Relaxed structures: Ni2Cu4SnSb7

In Ni2Cu4SnSb7, every Sb atom was replaced by Al, In or Bi. Each began in the structure of Ni2Cu4SnSb7, and the atoms and the lattice relaxed within its symmetry.

Ni2Cu4SnSb7 (Pm), relaxed in r2SCAN (VASP):
{"group": "Pm", "cell": {"a": 7.301, "b": 4.196, "c": 9.605, "beta": 105.13}, "sites": [["Cu", "1a", 0.0913, 0, 0.2727], ["Cu", "1a", 0.9095, 0, 0.7277], ["Cu", "1b", 0.4048, 0.5, 0.7285], ["Cu", "1b", 0.5953, 0.5, 0.2708], ["Ni", "1a", 0.9972, 0, 0.9999], ["Ni", "1b", 0.5017, 0.5, 0.9986], ["Sb", "1a", 0.2011, 0, 0.6009], ["Sb", "1a", 0.3737, 0, 0.12], ["Sb", "1a", 0.626, 0, 0.8765], ["Sb", "1a", 0.8017, 0, 0.4088], ["Sb", "1b", 0.1259, 0.5, 0.8797], ["Sb", "1b", 0.3044, 0.5, 0.3958], ["Sb", "1b", 0.8726, 0.5, 0.1203], ["Sn", "1b", 0.6948, 0.5, 0.5996]]}

Ni2Cu4Al7Sn (Pm), relaxed in PBEsol (VASP):
{"group": "Pm", "cell": {"a": 5.123, "b": 4.047, "c": 9.931, "beta": 104.83}, "sites": [["Al", "1a", 0.1942, 0, 0.8189], ["Al", "1a", 0.4044, 0, 0.5547], ["Al", "1a", 0.6238, 0, 0.06], ["Al", "1a", 0.6671, 0, 0.3531], ["Al", "1b", 0.0962, 0.5, 0.4358], ["Al", "1b", 0.3114, 0.5, 0.187], ["Al", "1b", 0.8878, 0.5, 0.9468], ["Cu", "1a", 0.1302, 0, 0.3001], ["Cu", "1a", 0.686, 0, 0.8055], ["Cu", "1b", 0.3617, 0.5, 0.7006], ["Cu", "1b", 0.8033, 0.5, 0.2022], ["Ni", "1a", 0.1132, 0, 0.0438], ["Ni", "1b", 0.4, 0.5, 0.9596], ["Sn", "1b", 0.8207, 0.5, 0.632]]}

Ni2Cu4In7Sn (Pm), relaxed in PBEsol (VASP):
{"group": "Pm", "cell": {"a": 7.225, "b": 4.187, "c": 9.101, "beta": 105.53}, "sites": [["Cu", "1a", 0.0906, 0, 0.2745], ["Cu", "1a", 0.9011, 0, 0.7213], ["Cu", "1b", 0.4149, 0.5, 0.7247], ["Cu", "1b", 0.5934, 0.5, 0.2791], ["In", "1a", 0.2033, 0, 0.6081], ["In", "1a", 0.3759, 0, 0.13], ["In", "1a", 0.6244, 0, 0.8788], ["In", "1a", 0.8015, 0, 0.3948], ["In", "1b", 0.1243, 0.5, 0.8703], ["In", "1b", 0.2939, 0.5, 0.3951], ["In", "1b", 0.876, 0.5, 0.1239], ["Ni", "1a", 0.0021, 0, 0.9973], ["Ni", "1b", 0.4982, 0.5, 0.0033], ["Sn", "1b", 0.7004, 0.5, 0.5989]]}

Ni2Cu4SnBi7 (Pm), relaxed in PBEsol (VASP):
{"group": "Pm", "cell": {"a": 7.646, "b": 4.382, "c": 9.437, "beta": 105.58}, "sites": [["Bi", "1a", 0.2019, 0, 0.6078], ["Bi", "1a", 0.3737, 0, 0.1223], ["Bi", "1a", 0.625, 0, 0.8754], ["Bi", "1a", 0.7952, 0, 0.4003], ["Bi", "1b", 0.1227, 0.5, 0.8735], ["Bi", "1b", 0.3068, 0.5, 0.3956], ["Bi", "1b", 0.8761, 0.5, 0.1254], ["Cu", "1a", 0.0909, 0, 0.2753], ["Cu", "1a", 0.8978, 0, 0.72], ["Cu", "1b", 0.415, 0.5, 0.7229], ["Cu", "1b", 0.5953, 0.5, 0.2747], ["Ni", "1a", 0.9962, 0, 0.9978], ["Ni", "1b", 0.5013, 0.5, 0.999], ["Sn", "1b", 0.702, 0.5, 0.61]]}
